Relaxed structures: TaSiC2

Films of TaSiC2 with (10-10) faces were cut to different thicknesses. Each has the bulk's composition, and bare surfaces. Indices refer to the conventional cell of the ordered crystal (P63mc). The in-plane lattice was held at the bulk's, and all atoms relaxed.

The (10-10) surface of TaSiC2 (P63mc), 8.3 Å film, relaxed in PBE (VASP):
24
Lattice="3.212 0 0 0 11.1325 0 0 0 20.4177" pbc="T T F"
Ta 0 0.782 6.41
C 1.606 10.757 6.816
C 0 2.706 7.003
Si 1.606 3.486 7.635
C 1.606 5.352 7.686
Si 1.606 9.19 7.706
C 0 8.437 8.257
Ta 0 6.253 8.492
Ta 1.606 0.862 8.869
C 1.606 2.91 9.52
C 0 11.057 9.966
Si 0 9.145 10.079
Si 0 3.579 10.339
C 0 5.49 10.452
C 1.606 8.476 10.898
Ta 1.606 6.428 11.549
Ta 0 0.687 11.926
C 0 2.871 12.161
Si 1.606 3.624 12.712
C 1.606 10.918 12.731
Si 1.606 9.052 12.783
C 0 8.272 13.414
C 1.606 5.19 13.602
Ta 0 6.348 14.008
